Monoclinic Bi2Ni4O9 from first principles

The starting structure is that of Bi2Fe4O9 (Pbam), with Fe replaced by Ni.

Method
VASP relaxed the atoms and the lattice in PBE+U, with PBE PAW potentials (O, Ni_pv, Bi), a 520 eV cutoff, Gaussian smearing of 0.05 eV, U = 6.2 eV on Ni d and 3×3×4 k-points along the computed cell's own vectors. r2SCAN was run once at that geometry, with no U, from the same starting spins. The spins are collinear and spin–orbit coupling is left out, so no moment has an orbital part. An atom's moment is the part within a sphere round it, so the atoms' moments needn't add up to the cell's. In a test, such moments on V to Ni lay typically 0.2 to 0.4 μB from measured ordered moments. In a test, a search of spin orders like the one below ended with antiparallel spins for three in four known antiferromagnets, and with parallel ones for seven in eight ferromagnets.

Computing times, on virtual CPUs of a shared server
Method | k-points | Work | Runs | Total CPU time
PBE+U (VASP) | 3×3×4 | 1 cell of 30 atoms, relaxed | 56 | 55 h
r2SCAN (VASP) | 3×3×4 | 1 cell of 30 atoms, fixed geometry | 1 | 2 h
A total includes any relaxation, mostly from another method's geometry, and further runs for band edges, spin states, other properties or references, whose cells and meshes can differ.

A machine-learned potential finds that the relaxed structure, once disturbed, distorts and gains about 9 meV per atom or more. The PBE+U formation energy is against the pure elements, each relaxed by the same method but with no U on Ni. It includes the fitted corrections of Wang et al. (2021) that the Materials Project uses: −0.687 eV for each O and −2.541 eV for each Ni. In a test on known compounds, such values lay typically 0.05 eV per atom from measured enthalpies, and over 0.18 in one case of ten. It doesn't show whether the crystal is stable against other compounds.

Structure
The crystal is monoclinic (P21). Its 30-atom cell in fractional coordinates:
a, b, c = 7.772, 8.367, 5.957 Å; α, β, γ = 90°, 87.5°, 90°
O 0.5085 0.4924 0.4094
O 0.9915 0.9924 0.5906
O 0.8791 0.2806 0.2579
O 0.1239 0.7251 0.24
O 0.3761 0.2251 0.76
O 0.6209 0.7806 0.7421
O 0.1325 0.695 0.7534
O 0.8804 0.2974 0.7755
O 0.6196 0.7974 0.2245
O 0.3675 0.195 0.2466
O 0.6359 0.0915 0.5029
O 0.3667 0.9132 0.4951
O 0.1333 0.4132 0.5049
O 0.8641 0.5915 0.4971
O 0.6466 0.0649 0.9932
O 0.3429 0.9352 0.9726
O 0.1571 0.4352 0.0274
O 0.8534 0.5649 0.0068
Ni 0.0024 0.5049 0.262
Ni 0.4976 0.0049 0.738
Ni 0.0031 0.4977 0.7527
Ni 0.4969 0.9977 0.2473
Ni 0.8546 0.1618 0.528
Ni 0.1448 0.8379 0.507
Ni 0.3552 0.3379 0.493
Ni 0.6454 0.6618 0.472
Bi 0.6697 0.3297 0.0409
Bi 0.3364 0.673 0.0003
Bi 0.1636 0.173 0.9997
Bi 0.8303 0.8297 0.9591

Spin moments in μB, in the same order of atoms:
PBE+U: −0.01 −0.01 0.11 −0.14 −0.14 0.11 −0.05 0.18 0.18 −0.05 0.09 −0.10 −0.10 0.09 0.04 −0.13 −0.13 0.04 1.25 1.25 −1.23 −1.23 2.01 −2.01 −2.01 2.01 0.02 −0.01 −0.01 0.02
r2SCAN: −0.01 −0.01 0.18 −0.13 −0.13 0.18 −0.13 0.17 0.17 −0.13 0.14 −0.14 −0.14 0.14 0.04 −0.11 −0.11 0.04 0.90 0.90 −0.90 −0.90 1.77 −1.78 −1.78 1.77 0.01 −0.01 −0.01 0.01

Results
Net spin moment of the 30-atom cell: PBE+U gives 0.00 μB, r2SCAN gives 0.00 μB
Formation energy: PBE+U gives −1.117 eV/atom
Volume: PBE+U gives 12.90 Å³ per atom

In PBE+U the state given has antiparallel spins that cancel, and a gap at the computed k-points. Its spins started with sizes of 3 μB on Ni. The crystal was first relaxed from a start with parallel spins, and two other patterns of signs were then tried at that geometry. The lower lay 56 meV per atom of Ni below the first state, so it was relaxed in its turn and is the one given. The first had parallel spins, with a net moment of 16.00 μB for this cell. An order that wasn't tried may lie lower. The relaxation kept the symmetry of the atoms and their starting spins. Any distortions of under 0.02 Å were then averaged out. The crystal started in the space group Pbam and ended in P21. That change may belong to this one state at 0 K, and need not be seen in a sample.